Orthorhombic HfNb2N from first principles

This crystal was built from HfZr2N (Cmc21) by replacing Zr by Ti, then replacing Ti by Nb.

How was it computed?
r2SCAN: meta-GGA DFT (VASP), gave the structure
PBEsol: plane-wave DFT (VASP), relaxed for itself

Computing times, on virtual CPUs of a shared Intel Xeon server
Method | k-points | One run
r2SCAN (VASP) | 11×7×11 | not given
PBEsol (VASP) | 11×7×11 | not given
PBEsol+DMFT (w2dynamics) | 12×8×12 | 17 min on 8 CPUs
One run is the wall time to compute the 8-atom cell from scratch, at fixed geometry with those k-points, plus any analysis of its bands, orbitals and charges, which differs between methods. DMFT's k-points and times are for primitive cells, which can have fewer atoms, and one run covers its bands and all the iterations of its loop.

A machine-learned potential finds that this structure, once disturbed, distorts and gains at least 11 meV per atom. The density of states is a broadened average over interpolated bands, and can be 20% or more from the value at the Fermi level itself.

Where are the atoms?
The crystal is orthorhombic (Cmc21). Its primitive cell in POSCAR format:
HfNb2N
1.0
0 -3.0105 0
-4.9938 0 0
0 -1.5053 -8.2964
N Nb Hf
2 4 2
Direct
0.334 0.2466 0.3321
0.666 0.7466 0.6679
0.2202 0.0029 0.5597
0.7798 0.5029 0.4403
0.4474 0.4816 0.1052
0.5526 0.9816 0.8948
0.1156 0.4813 0.7687
0.8844 0.9813 0.2313

What does the calculation predict?
Method | Formation energy (eV/atom) | Volume per atom (Å³) | Density of states at E_F (states/eV per atom)
r2SCAN | −0.846 | 15.59 | 0.59
PBEsol | −0.830 | 15.22 | 0.69

It has no band gap in r2SCAN, and the states at the Fermi level are mainly Nb d and Hf d. The machine-learned potential MACE-MPA-0 has no result, as it relaxes the crystal to another structure. Dynamical mean-field theory (PBEsol+DMFT in w2dynamics; U = 3.1 eV and J = 0.48 eV on Nb d; a static U of 6 eV on N p) describes the paramagnet at 600 K. Such results depend on U and J, and some true Mott insulators stay metals. The paramagnet is a Fermi liquid. It has a mass enhancement of 1.1 and no large unscreened d moment.